Crystal record: NaBiV2O7 (C2)

This crystal was built from LiBiV2O7 (C2; itself made from Cd2V2O7 by substitution) by replacing Li by Na.

How was it computed?
Structure relaxed by PBEsol in the program ABINIT. Relaxed separately: the machine-learned potential PET-OMAD-S.

Computing times, on virtual CPUs of a shared server
Method | k-points | One run
PBEsol (ABINIT) | 5×5×6 | 8 min on 16 CPUs
PET-OMAD-S | n/a | under 1 s on 1 CPU
One run is the wall time to compute the 11-atom cell from scratch, at fixed geometry with those k-points, plus any analysis of its bands, orbitals and charges, which differs between methods.

Where are the atoms?
The crystal is monoclinic (C2). Its primitive cell in fractional coordinates:
a, b, c = 5.883, 5.883, 4.993 Å; α, β, γ = 96.97°, 96.97°, 102.81°
Na 0.7015 0.2985 0.5
O 0.9127 0.6067 0.2457
O 0.3933 0.0873 0.7543
O 0.1074 0.4 0.7222
O 0.6 0.8926 0.2778
O 0.9873 0.0127 0
O 0.6122 0.6219 0.7759
O 0.3781 0.3878 0.2241
V 0.2224 0.2271 0.9223
V 0.7729 0.7776 0.0777
Bi 0.3122 0.6878 0.5

Na has 6 O at 2.40 to 2.53 Å; V has 4 O at 1.67 to 1.77 Å; Bi has 6 O at 2.24 to 2.45 Å.

What does the calculation predict?
Method | Formation energy (eV/atom) | Volume per atom (Å³) | Bulk modulus (GPa)
PBEsol | −2.161 | 15.03 | n/a
PET-OMAD-S | n/a | 15.05 | 44

What is known of its stability?
At 0 K, PET-OMAD-S finds no imaginary vibration in a supercell of 22 atoms.